Crystal record: LiSrP (P-62m)

This crystal was modelled from LiBaP (P-62m; itself made from NaBaP by substitution) by replacing Ba by Sr.

Our DFT code relaxed the cell in PBEsol, with our DFT code's soft PAW datasets, plane waves to 420 eV, Gaussian smearing of 0.02 eV. That geometry also served for G0W0@PBE (VASP) and r2SCAN+rVV10 (VASP). A copy was also relaxed with the machine-learned potential PET-OMat-S.

Computing times, on virtual CPUs of a shared Intel Xeon (Granite Rapids) server
Method | k-points | One run
PBEsol (our DFT code) | 4×4×6 | 17 s on 1 CPU
r2SCAN+rVV10 (VASP) | 4×4×6 | not given
HSE06@PBE (GPAW) | 2×2×3 | not given
G0W0@PBE (VASP) | 2×2×3 | not given
PET-OMat-S | n/a | under 1 s on 1 CPU
One run is the wall time to compute the 9-atom cell from scratch, at fixed geometry with those k-points, plus any analysis of its bands, orbitals and charges, which differs between methods.

The G0W0@PBE gap is rough, as its k-mesh is coarse. The formation energy's elemental references include orthorhombic P.

The crystal is hexagonal (P-62m). Its primitive cell in POSCAR format:
LiSrP
1.0
7.2433 0 0
-3.6216 6.2728 0
0 0 4.2999
Li P Sr
3 3 3
Direct
0 0.7656 0
0.7656 0 0
0.2344 0.2344 0
0.3333 0.6667 0
0 0 0.5
0.6667 0.3333 0
0.5795 0.5795 0.5
0 0.4205 0.5
0.4205 0 0.5

At 0 K, PBEsol finds no imaginary vibration at the zone centre.

Property | Method and value
Band gap (eV) | PBEsol gives 1.21, G0W0@PBE gives 2.17, r2SCAN+rVV10 gives 1.63
Formation energy (eV/atom) | PBEsol gives −0.989, PET-OMat-S gives −0.967
Volume per atom (Å³) | PBEsol gives 21.71, PET-OMat-S gives 22.54
Bulk modulus (GPa) | PBEsol gives 46, PET-OMat-S gives 43
Harmonic-mean electron mass (m_e) | PBEsol gives 0.343, r2SCAN+rVV10 gives 0.381
Harmonic-mean hole mass (m_e) | PBEsol gives 0.29, r2SCAN+rVV10 gives 0.33

In PBEsol the gap is direct; the valence edge is mainly P p; the conduction edge is mainly Sr d.